Relaxed structures: ThNiAl

In ThNiAl, one Al atom in 9 was replaced by Ge or Pb. All runs used one cell of 27 atoms, in which the atoms and the lattice relaxed.

ThNiAl (P31m), relaxed in r2SCAN:
{"group": "P31m", "cell": {"a": 7.024, "c": 4.073}, "sites": [["Al", "3c", 0, 0.7728, 0.5], ["Ni", "1a", 0, 0, 0], ["Ni", "2b", "1/3", "2/3", 0.5002], ["Th", "3c", 0, 0.4233, 0.9999]]}

ThNiAl (P31m), relaxed in PBEsol:
{"group": "P31m", "cell": {"a": 6.937, "c": 4.065}, "sites": [["Al", "3c", 0, 0.2301, 0.5], ["Ni", "1a", 0, 0, 0], ["Ni", "2b", "1/3", "2/3", 0.4998], ["Th", "3c", 0, 0.5777, 0.0001]]}

ThNiAl (P31m), relaxed in HSE06:
{"group": "P31m", "cell": {"a": 7.086, "c": 4.012}, "sites": [["Al", "3c", 0, 0.227, 0.5], ["Ni", "1a", 0, 0, 0], ["Ni", "2b", "1/3", "2/3", 0.4998], ["Th", "3c", 0, 0.577, 0.0001]]}

ThNiAl (P31m), relaxed in HISS:
{"group": "P31m", "cell": {"a": 7.119, "c": 3.989}, "sites": [["Al", "3c", 0, 0.2256, 0.5], ["Ni", "1a", 0, 0, 0], ["Ni", "2b", "1/3", "2/3", 0.4998], ["Th", "3c", 0, 0.577, 0.0001]]}

Ge substituting for Al in ThNiAl (P31m), 1 in 9, relaxed in r2SCAN:
27
Lattice="7.0222 -0.0065 4.0625 -3.5171 6.0917 4.063 -3.5054 -6.0847 4.0625" pbc="T T T"
Al -0.793 -1.397 2.038
Al 1.606 -0.012 2.038
Ge -0.808 1.4 2.033
Th -2.027 -3.516 4.067
Th 1.492 -2.584 4.06
Th -2.97 0.003 4.058
Ni -0.003 0.006 4.056
Th 4.059 -0.003 4.067
Th 1.482 2.574 4.058
Th -2.024 3.506 4.077
Ni -3.51 6.08 4.073
Ni -0.002 -4.062 6.094
Ni -3.511 -1.972 6.086
Ni 3.519 -2.029 6.094
Al -0.799 -1.384 6.09
Al 1.598 0 6.09
Al -0.797 1.381 6.112
Ni -3.517 2.025 6.1
Ni 3.463 2.055 6.086
Ni 0.004 4.058 6.1
Th 1.491 -2.583 8.114
Th -2.983 -0.005 8.128
Ni 0.01 -0.018 8.122
Th 1.496 2.581 8.128
Al -0.797 1.381 10.139
Al -0.795 -1.385 10.154
Al 1.597 -0.004 10.154

Ge substituting for Al in ThNiAl (P31m), 1 in 9, relaxed in PBEsol:
27
Lattice="6.9329 -0.0043 4.0563 -3.4707 6.0114 4.0572 -3.4627 -6.0062 4.0563" pbc="T T T"
Ni 0.004 -0.007 0.01
Al -0.794 -1.394 2.035
Al 1.605 -0.01 2.035
Ge -0.809 1.401 2.03
Th -2.924 0.006 4.049
Ni -0.007 0.012 4.05
Th 1.456 2.535 4.049
Th -2.01 -3.477 4.063
Th 1.467 -2.541 4.054
Th 4.016 0.002 4.063
Th -2 3.464 4.07
Ni -0.001 -4.009 6.083
Ni -3.469 -1.962 6.077
Ni 3.473 -2.003 6.083
Al -0.798 -1.384 6.081
Al 1.597 -0.001 6.081
Al -0.797 1.381 6.104
Ni -3.473 1.997 6.093
Ni 3.434 2.023 6.077
Ni 0.007 4.007 6.093
Th 1.47 -2.546 8.103
Th -2.939 -0.006 8.115
Ni 0.009 -0.016 8.11
Th 1.475 2.542 8.115
Al -0.796 -1.384 10.138
Al 1.596 -0.002 10.138
Al -0.798 1.382 10.123

Ge substituting for Al in ThNiAl (P31m), 1 in 9, relaxed in HSE06:
27
Lattice="7.092 -0.0081 3.9939 -3.5532 6.1544 3.9943 -3.539 -6.1459 3.9939" pbc="T T T"
Ni 0.001 -0.003 0.017
Al -0.8 -1.411 2.005
Al 1.622 -0.012 2.005
Ge -0.821 1.422 1.998
Th -2.05 -3.559 3.996
Th 1.507 -2.609 3.99
Th -2.992 0.001 3.99
Ni -0.007 0.012 3.982
Th 4.107 -0.004 3.996
Th 1.495 2.592 3.99
Th -2.048 3.547 4.011
Ni -0.001 -4.1 5.99
Ni -3.549 -2.001 5.983
Ni 3.551 -2.05 5.99
Al -0.806 -1.398 5.984
Al 1.614 -0.001 5.984
Al -0.803 1.391 6.012
Ni -3.552 2.048 5.998
Ni 3.508 2.073 5.983
Ni 0.002 4.1 5.998
Th 1.502 -2.601 7.975
Th -3.007 -0.007 7.991
Ni 0.01 -0.018 7.985
Th 1.509 2.601 7.991
Al -0.801 -1.396 9.985
Al 1.61 -0.004 9.985
Al -0.805 1.394 9.964

Pb substituting for Al in ThNiAl (P31m), 1 in 9, relaxed in r2SCAN:
27
Lattice="7.0622 -0.0283 4.0878 -3.5552 6.1577 4.0871 -3.5066 -6.1301 4.0878" pbc="T T T"
Pb -0.86 1.489 2.039
Al -0.794 -1.442 2.056
Al 1.646 -0.033 2.056
Th -1.976 -3.539 4.059
Th 1.515 -2.624 4.099
Ni 0.057 -0.099 4.126
Th 4.053 -0.058 4.059
Th -3.02 -0.014 4.117
Th 1.522 2.608 4.117
Ni -3.499 6.06 4.055
Th -2.079 3.6 4.156
Ni 0.005 -4.108 6.136
Ni 3.555 -2.058 6.136
Ni -3.496 -1.898 6.127
Al -0.819 -1.388 6.12
Al 1.611 0.015 6.12
Al -0.805 1.394 6.128
Ni -3.541 2.063 6.131
Ni 3.392 2.079 6.127
Ni -0.016 4.098 6.131
Th 1.471 -2.548 8.096
Th -2.985 0.005 8.175
Ni 0.008 -0.014 8.168
Th 1.488 2.588 8.175
Al -0.792 -1.399 10.219
Al 1.607 -0.014 10.219
Al -0.8 1.385 10.224

Pb substituting for Al in ThNiAl (P31m), 1 in 9, relaxed in PBEsol:
27
Lattice="6.9725 -0.0282 4.0791 -3.5106 6.0806 4.0789 -3.4618 -6.0525 4.0791" pbc="T T T"
Pb -0.852 1.477 2.034
Al -0.794 -1.439 2.05
Al 1.644 -0.032 2.05
Ni -3.457 5.988 4.046
Th -1.955 -3.5 4.053
Th 1.491 -2.583 4.092
Ni 0.055 -0.096 4.118
Th 4.009 -0.057 4.053
Th -2.973 -0.013 4.105
Th 1.498 2.568 4.105
Th -2.054 3.557 4.142
Ni 0.006 -4.053 6.122
Ni 3.507 -2.032 6.122
Ni -3.454 -1.878 6.115
Al -0.815 -1.388 6.108
Al 1.61 0.012 6.108
Al -0.807 1.397 6.115
Ni -3.497 2.035 6.118
Ni 3.353 2.052 6.115
Ni -0.014 4.046 6.118
Th 1.45 -2.512 8.085
Th -2.941 0.005 8.158
Ni 0.006 -0.01 8.151
Th 1.466 2.55 8.158
Al -0.793 -1.395 10.197
Al 1.605 -0.011 10.197
Al -0.803 1.39 10.205

Pb substituting for Al in ThNiAl (P31m), 1 in 9, relaxed in HSE06:
27
Lattice="7.1275 -0.029 4.0213 -3.5885 6.2155 4.0208 -3.5386 -6.1871 4.0213" pbc="T T T"
Al -0.804 -1.45 2.024
Al 1.658 -0.029 2.024
Pb -0.869 1.505 2.009
Th -1.996 -3.58 3.991
Th 1.528 -2.647 4.027
Th 4.099 -0.062 3.991
Ni -3.536 6.124 3.996
Ni 0.053 -0.092 4.054
Th -3.041 -0.02 4.051
Th 1.537 2.624 4.051
Th -2.103 3.642 4.094
Ni 0.008 -4.136 6.035
Ni 3.578 -2.075 6.035
Ni -3.541 -1.927 6.03
Al -0.825 -1.403 6.018
Al 1.627 0.013 6.018
Al -0.809 1.401 6.028
Ni -3.575 2.086 6.031
Ni 3.439 2.103 6.03
Ni -0.019 4.14 6.031
Th 1.482 -2.567 7.964
Th -3.006 -0.001 8.042
Ni 0.009 -0.015 8.034
Th 1.504 2.603 8.042
Al -0.797 -1.41 10.054
Al 1.62 -0.015 10.054
Al -0.807 1.397 10.056

Pb substituting for Al in ThNiAl (P31m), 1 in 9, relaxed in HISS:
27
Lattice="7.1439 -0.03 4.0083 -3.5977 6.2313 4.0078 -3.546 -6.2019 4.0083" pbc="T T T"
Al -0.801 -1.444 2.018
Al 1.651 -0.028 2.018
Pb -0.869 1.505 2.003
Th -2.001 -3.589 3.978
Th 1.533 -2.655 4.013
Ni 0.05 -0.087 4.039
Th 4.109 -0.062 3.978
Th -3.048 -0.019 4.038
Th 1.541 2.63 4.038
Ni -3.549 6.146 3.986
Th -2.108 3.652 4.081
Ni 0.009 -4.146 6.015
Ni 3.586 -2.081 6.015
Ni -3.553 -1.94 6.01
Al -0.822 -1.398 5.996
Al 1.622 0.013 5.996
Al -0.806 1.396 6.01
Ni -3.583 2.09 6.012
Ni 3.456 2.107 6.01
Ni -0.018 4.148 6.012
Th 1.486 -2.574 7.939
Th -3.013 -0.003 8.016
Ni 0.009 -0.016 8.008
Th 1.509 2.608 8.016
Al -0.794 -1.406 10.023
Al 1.615 -0.016 10.023
Al -0.804 1.392 10.021
